Relaxed structures: PtNb2S4Se2

Sheets with different numbers of layers were taken from layered PtNb2S4Se2, stacked as in the bulk. Each sheet stands free in vacuum, and its atoms and in-plane lattice relaxed.

A sheet of PtNb2S4Se2 (C2/m), 1 layer, relaxed in r2SCAN+D3(BJ):
9
Lattice="9.331 -0.0176 0 -0.5838 3.2664 0 0 0 16.5773" pbc="T T F"
S 1.487 0.266 6.521
Se 6.813 2.903 6.822
S 4.352 0.778 7.03
Nb 2.429 2.119 7.877
Pt 0 0 8.289
Nb 6.318 1.129 8.7
S 4.395 2.471 9.547
Se 1.934 0.346 9.755
S 7.26 2.983 10.056

A sheet of PtNb2S4Se2 (C2/m), 1 layer, relaxed in rVV10:
9
Lattice="9.4635 -0.0083 0 -0.5888 3.2943 0 0 0 16.5773" pbc="T T F"
S 1.516 0.271 6.491
Se 6.904 2.934 6.789
S 4.416 0.789 7.007
Nb 2.466 2.141 7.871
Pt 0 0 8.289
Nb 6.408 1.145 8.707
S 4.459 2.497 9.571
Se 1.971 0.352 9.788
S 7.359 3.015 10.086

A sheet of PtNb2S4Se2 (C2/m), 2 layers, relaxed in r2SCAN+D3(BJ):
18
Lattice="9.3393 -0.0133 0 -0.5829 3.261 0 0 0 22.6011" pbc="T T F"
S 1.474 0.263 6.546
Se 6.814 2.901 6.847
S 4.349 0.777 7.047
Nb 2.426 2.116 7.894
Pt 8.749 3.246 8.318
Nb 6.31 1.128 8.719
S 4.386 2.466 9.573
Se 1.935 0.346 9.771
S 7.253 2.979 10.074
S -0.039 1.676 12.528
Se 5.862 1.048 12.83
S 2.828 2.188 13.028
Nb 1.486 0.266 13.882
Pt 7.805 1.395 14.283
Nb 4.788 2.538 14.707
S 3.448 0.616 15.555
Se 0.4 1.754 15.755
S 6.323 1.13 16.056

A sheet of PtNb2S4Se2 (C2/m), 2 layers, relaxed in rVV10:
18
Lattice="9.4783 -0.0044 0 -0.5884 3.2919 0 0 0 22.6011" pbc="T T F"
S 1.51 0.27 6.486
Se 6.918 2.935 6.779
S 4.42 0.79 6.992
Nb 2.471 2.14 7.856
Pt 9.477 -0.005 8.286
Nb 6.412 1.146 8.691
S 4.46 2.496 9.566
Se 1.978 0.354 9.774
S 7.362 3.014 10.072
S -0.037 1.692 12.529
Se 5.936 1.061 12.828
S 2.866 2.211 13.035
Nb 1.502 0.269 13.91
Pt 7.916 1.415 14.315
Nb 4.855 2.566 14.745
S 3.494 0.624 15.609
Se 0.408 1.771 15.822
S 6.404 1.145 16.115
